Relaxed structures: Ga3B3As4Sb2

In Ga3B3As4Sb2, every Sb atom was replaced by P or Bi. Each began in the structure of Ga3B3As4Sb2, and the atoms and the lattice relaxed within its symmetry.

Ga3B3As4P2 (P3m1), relaxed in r2SCAN (VASP):
{"group": "P3m1", "cell": {"a": 3.638, "c": 18.161}, "sites": [["As", "1a", 0, 0, 0.7281], ["As", "1b", "1/3", "2/3", 0.3505], ["As", "1c", "2/3", "1/3", 0.0592], ["As", "1c", "2/3", "1/3", 0.5403], ["B", "1a", 0, 0, 0.3139], ["B", "1a", 0, 0, 0.8422], ["B", "1c", "2/3", "1/3", 0.1732], ["Ga", "1b", "1/3", "2/3", 0.0037], ["Ga", "1b", "1/3", "2/3", 0.4846], ["Ga", "1c", "2/3", "1/3", 0.6728], ["P", "1a", 0, 0, 0.2065], ["P", "1b", "1/3", "2/3", 0.8751]]}

Ga3B3As4P2 (P3m1), relaxed in PBEsol (VASP):
{"group": "P3m1", "cell": {"a": 3.619, "c": 18.16}, "sites": [["As", "1a", 0, 0, 0.729], ["As", "1b", "1/3", "2/3", 0.3496], ["As", "1c", "2/3", "1/3", 0.0599], ["As", "1c", "2/3", "1/3", 0.5403], ["B", "1a", 0, 0, 0.3137], ["B", "1a", 0, 0, 0.843], ["B", "1c", "2/3", "1/3", 0.1738], ["Ga", "1b", "1/3", "2/3", 0.0034], ["Ga", "1b", "1/3", "2/3", 0.4835], ["Ga", "1c", "2/3", "1/3", 0.6725], ["P", "1a", 0, 0, 0.2063], ["P", "1b", "1/3", "2/3", 0.875]]}

Ga3B3As4Bi2 (P3m1), relaxed in r2SCAN (VASP):
{"group": "P3m1", "cell": {"a": 3.87, "c": 19.07}, "sites": [["As", "1a", 0, 0, 0.7152], ["As", "1b", "1/3", "2/3", 0.3656], ["As", "1c", "2/3", "1/3", 0.0574], ["As", "1c", "2/3", "1/3", 0.5407], ["B", "1a", 0, 0, 0.3335], ["B", "1a", 0, 0, 0.8234], ["B", "1c", "2/3", "1/3", 0.1659], ["Bi", "1a", 0, 0, 0.2085], ["Bi", "1b", "1/3", "2/3", 0.8671], ["Ga", "1b", "1/3", "2/3", 0.0102], ["Ga", "1b", "1/3", "2/3", 0.4943], ["Ga", "1c", "2/3", "1/3", 0.6683]]}

Ga3B3As4Bi2 (P3m1), relaxed in PBEsol (VASP):
{"group": "P3m1", "cell": {"a": 3.854, "c": 19.028}, "sites": [["As", "1a", 0, 0, 0.7157], ["As", "1b", "1/3", "2/3", 0.3646], ["As", "1c", "2/3", "1/3", 0.0579], ["As", "1c", "2/3", "1/3", 0.5405], ["B", "1a", 0, 0, 0.3332], ["B", "1a", 0, 0, 0.824], ["B", "1c", "2/3", "1/3", 0.1664], ["Bi", "1a", 0, 0, 0.2086], ["Bi", "1b", "1/3", "2/3", 0.8672], ["Ga", "1b", "1/3", "2/3", 0.0102], ["Ga", "1b", "1/3", "2/3", 0.4935], ["Ga", "1c", "2/3", "1/3", 0.6682]]}

Ga3B3As4Bi2 (P3m1), held on the lattice of Ga3B3As4Sb2, relaxed in r2SCAN (VASP):
{"group": "P3m1", "cell": {"a": 3.809, "c": 18.848}, "sites": [["As", "1a", 0, 0, 0.7154], ["As", "1b", "1/3", "2/3", 0.3653], ["As", "1c", "2/3", "1/3", 0.0574], ["As", "1c", "2/3", "1/3", 0.5407], ["B", "1a", 0, 0, 0.3338], ["B", "1a", 0, 0, 0.8237], ["B", "1c", "2/3", "1/3", 0.1661], ["Bi", "1a", 0, 0, 0.2088], ["Bi", "1b", "1/3", "2/3", 0.8675], ["Ga", "1b", "1/3", "2/3", 0.0097], ["Ga", "1b", "1/3", "2/3", 0.4937], ["Ga", "1c", "2/3", "1/3", 0.668]]}

Ga3B3As4Bi2 (P3m1), held on the lattice of Ga3B3As4Sb2, relaxed in PBEsol (VASP):
{"group": "P3m1", "cell": {"a": 3.795, "c": 18.808}, "sites": [["As", "1a", 0, 0, 0.7158], ["As", "1b", "1/3", "2/3", 0.3644], ["As", "1c", "2/3", "1/3", 0.0578], ["As", "1c", "2/3", "1/3", 0.5405], ["B", "1a", 0, 0, 0.3336], ["B", "1a", 0, 0, 0.8243], ["B", "1c", "2/3", "1/3", 0.1666], ["Bi", "1a", 0, 0, 0.2089], ["Bi", "1b", "1/3", "2/3", 0.8676], ["Ga", "1b", "1/3", "2/3", 0.0097], ["Ga", "1b", "1/3", "2/3", 0.4929], ["Ga", "1c", "2/3", "1/3", 0.6679]]}

Ga3B3As4Bi2 (P3m1), held on the lattice of Ga3B3As4Sb2, relaxed in TM (VASP):
{"group": "P3m1", "cell": {"a": 3.784, "c": 18.784}, "sites": [["As", "1a", 0, 0, 0.716], ["As", "1b", "1/3", "2/3", 0.3637], ["As", "1c", "2/3", "1/3", 0.0581], ["As", "1c", "2/3", "1/3", 0.5406], ["B", "1a", 0, 0, 0.333], ["B", "1a", 0, 0, 0.8242], ["B", "1c", "2/3", "1/3", 0.1664], ["Bi", "1a", 0, 0, 0.2084], ["Bi", "1b", "1/3", "2/3", 0.868], ["Ga", "1b", "1/3", "2/3", 0.0108], ["Ga", "1b", "1/3", "2/3", 0.4925], ["Ga", "1c", "2/3", "1/3", 0.6683]]}
